Relaxed structures: MgCd2ZnS4

The amount of Cl in strained MgCd2ZnS4 was varied, by putting it in place of one S atom (next to 1 Cd, 2 Mg and 1 Zn) in cells of 32, 16 and 8 atoms. In each cell the atoms and the lattice normal to the strained plane relaxed.

Cl substituting for S (next to 1 Cd, 2 Mg and 1 Zn) in MgCd2ZnS4 (Pm), under -1.2% of biaxial strain in the (001) plane ({10-10} on the underlying hexagonal axes), 6.25% Cl, relaxed in PBEsol:
32
Lattice="0 -6.4572 -7.1927 0 6.4707 -7.1927 7.9009 -6.4639 0" pbc="T T T"
S 0 -0.666 -12.111
Cd 3.934 -3.215 -12.025
Mg 5.873 -6.491 -10.851
Mg 2.028 -0.027 -10.85
S 1.965 -4.065 -10.737
S 5.874 -4.051 -10.682
Cd 5.905 -9.688 -8.38
S 5.866 -7.165 -8.429
Cd 1.996 -3.224 -8.38
S 2.035 -0.701 -8.429
Cd 5.929 -3.181 -8.326
S 5.923 -0.67 -8.292
Cd 1.972 3.283 -8.326
Zn 0 0.123 -7.765
Zn 3.959 -6.452 -7.185
Zn 0 -6.449 -7.185
S 0 -4.116 -7.169
Zn 3.942 0.012 -7.185
S 3.954 -4.144 -7.143
S 0 2.302 -7.133
S 3.947 2.32 -7.143
S 4.013 -7.174 -4.936
S 3.888 -0.71 -4.936
Cd 0 -3.532 -4.78
Cd 3.967 -3.222 -4.832
Cd 0 3.269 -4.805
Cl 0 -0.769 -4.661
Mg 5.857 -6.484 -3.481
S 2.027 -4.057 -3.489
S 5.936 -4.071 -3.544
Mg 2.044 -0.02 -3.481
S 1.978 -0.677 -1.1

Cl substituting for S (next to 1 Cd, 2 Mg and 1 Zn) in MgCd2ZnS4 (Pm), under -1.2% of biaxial strain in the (001) plane ({10-10} on the underlying hexagonal axes), 12.5% Cl, relaxed in PBEsol:
16
Lattice="3.9504 -6.464 0.0569 3.9504 6.464 -0.0569 3.9504 -0.0729 7.3145" pbc="T T T"
S 3.95 2.286 0.035
S 3.95 -4.09 0.128
Zn 7.901 0.037 0.055
S 7.901 -0.68 2.308
Cd 3.95 3.252 2.36
Cd 3.95 -3.6 2.55
Cl 3.95 -0.853 2.662
S 6.007 -4.102 3.814
Mg 6.011 -0.07 3.781
Mg 9.791 -0.07 3.781
S 5.845 2.362 3.757
S 5.813 -0.772 6.137
S 9.989 -0.772 6.137
Cd 5.945 3.19 6.142
Cd 5.906 -3.274 6.199
Zn 7.901 0.185 6.287

Cl substituting for S (next to 1 Cd, 2 Mg and 1 Zn) in MgCd2ZnS4 (Pm), under -1.2% of biaxial strain in the (001) plane ({10-10} on the underlying hexagonal axes), 25% Cl, relaxed in PBEsol:
8
Lattice="3.9504 0 0 0 -6.4646 0.1695 0 0.2058 -8.0545" pbc="T T T"
S 0 -3.772 -7.838
Cd 0 -3.587 -5.285
Cl 0 -0.697 -4.883
S 1.975 -3.962 -3.743
Mg 1.975 -6.365 -3.535
S 1.975 -0.679 -1.392
Cd 1.975 -3.267 -1.259
Zn 0 -5.98 -0.835
